Relaxed structures: MgCdZnO3

In MgCdZnO3, one O atom in 12 (next to 3 Cd and 3 Zn) was replaced by N, F or P. All runs used one cell of 24 atoms, in which the atoms and the lattice relaxed.

N substituting for O (next to 3 Cd and 3 Zn) in MgCdZnO3 (P3m1), 1 in 12, spin-polarized, relaxed in PBEsol (VASP):
{"group": "P3m1", "cell": {"a": 6.189, "c": 7.732}, "sites": [["Cd", "1c", "2/3", "1/3", 0.9976], ["Cd", "3d", 0.1647, 0.3294, 0.9993], ["Mg", "1a", 0, 0, 0.6559], ["Mg", "3d", 0.5001, 0.0001, 0.6561], ["N", "1a", 0, 0, 0.1945], ["O", "1b", "1/3", "2/3", 0.8105], ["O", "1c", "2/3", "1/3", 0.4975], ["O", "3d", 0.1681, 0.3363, 0.5067], ["O", "3d", 0.336, 0.168, 0.8013], ["O", "3d", 0.5001, 0.0002, 0.1929], ["Zn", "1b", "1/3", "2/3", 0.3459], ["Zn", "3d", 0.3296, 0.1648, 0.343]]}

F substituting for O (next to 3 Cd and 3 Zn) in MgCdZnO3 (P3m1), 1 in 12, relaxed in PBEsol (VASP):
{"group": "P3m1", "cell": {"a": 6.215, "c": 7.819}, "sites": [["Cd", "1c", "2/3", "1/3", 0.9986], ["Cd", "3d", 0.1697, 0.3394, 0.9924], ["F", "1a", 0, 0, 0.2021], ["Mg", "1a", 0, 0, 0.6546], ["Mg", "3d", 0.0015, 0.5008, 0.6568], ["O", "1b", "1/3", "2/3", 0.7953], ["O", "1c", "2/3", "1/3", 0.5111], ["O", "3d", 0.165, 0.33, 0.5002], ["O", "3d", 0.332, 0.166, 0.802], ["O", "3d", 0.5009, 0.0018, 0.1946], ["Zn", "1b", "1/3", "2/3", 0.3415], ["Zn", "3d", 0.3482, 0.1741, 0.353]]}

P substituting for O (next to 3 Cd and 3 Zn) in MgCdZnO3 (P3m1), 1 in 12, relaxed in PBEsol (VASP):
{"group": "P3m1", "cell": {"a": 6.268, "c": 7.927}, "sites": [["Cd", "1c", "2/3", "1/3", 0.0001], ["Cd", "3d", 0.1705, 0.3411, 0.9851], ["Mg", "1a", 0, 0, 0.6526], ["Mg", "3d", 0.0013, 0.5007, 0.6571], ["O", "1b", "1/3", "2/3", 0.8073], ["O", "1c", "2/3", "1/3", 0.5012], ["O", "3d", 0.1705, 0.3411, 0.5125], ["O", "3d", 0.3409, 0.1704, 0.7972], ["O", "3d", 0.5005, 0.0011, 0.1951], ["P", "1a", 0, 0, 0.192], ["Zn", "1b", "1/3", "2/3", 0.3437], ["Zn", "3d", 0.3534, 0.1767, 0.3542]]}
